Relaxed structures: Mg2SnSiN4

One point defect at a time was put into Mg2SnSiN4: Mg-on-Si antisite; Si-on-Sn antisite. The perfect cell has 40 atoms. Its lattice was held, and the atoms relaxed.

A neutral Mg-on-Si antisite in Mg2SnSiN4 (I-4), 40-atom cell, spin-polarized, relaxed in PBE (VASP):
{"group": "I-4", "cell": {"a": 10.595, "c": 8.889}, "sites": [["Mg", "2b", 0, 0, 0.5], ["Mg", "2c", 0, 0.5, 0.25], ["Mg", "2d", 0, 0.5, 0.75], ["Mg", "8g", 0.098, 0.8016, 0.2473], ["Mg", "8g", 0.0995, 0.2985, 0.9926], ["N", "8g", 0.0305, 0.1517, 0.6451], ["N", "8g", 0.0516, 0.6508, 0.3801], ["N", "8g", 0.0594, 0.6682, 0.8602], ["N", "8g", 0.0691, 0.1453, 0.1327], ["N", "8g", 0.2328, 0.7597, 0.6392], ["Si", "8g", 0.1016, 0.8017, 0.7524], ["Sn", "2a", 0, 0, 0], ["Sn", "8g", 0.0987, 0.2946, 0.5061]]}

A neutral Si-on-Sn antisite in Mg2SnSiN4 (I-4), 40-atom cell, relaxed in PBE (VASP):
{"group": "I-4", "cell": {"a": 10.595, "c": 8.889}, "sites": [["Mg", "2a", 0, 0, 0], ["Mg", "2c", 0, 0.5, 0.25], ["Mg", "8g", 0.0985, 0.8029, 0.7412], ["Mg", "8g", 0.1029, 0.2959, 0.4984], ["N", "8g", 0.0335, 0.155, 0.1406], ["N", "8g", 0.0462, 0.633, 0.86], ["N", "8g", 0.056, 0.6676, 0.3658], ["N", "8g", 0.065, 0.1235, 0.6168], ["N", "8g", 0.2282, 0.7626, 0.1445], ["Si", "2b", 0, 0, 0.5], ["Si", "2d", 0, 0.5, 0.75], ["Si", "8g", 0.0952, 0.8036, 0.2583], ["Sn", "8g", 0.0975, 0.2985, 0.9991]]}
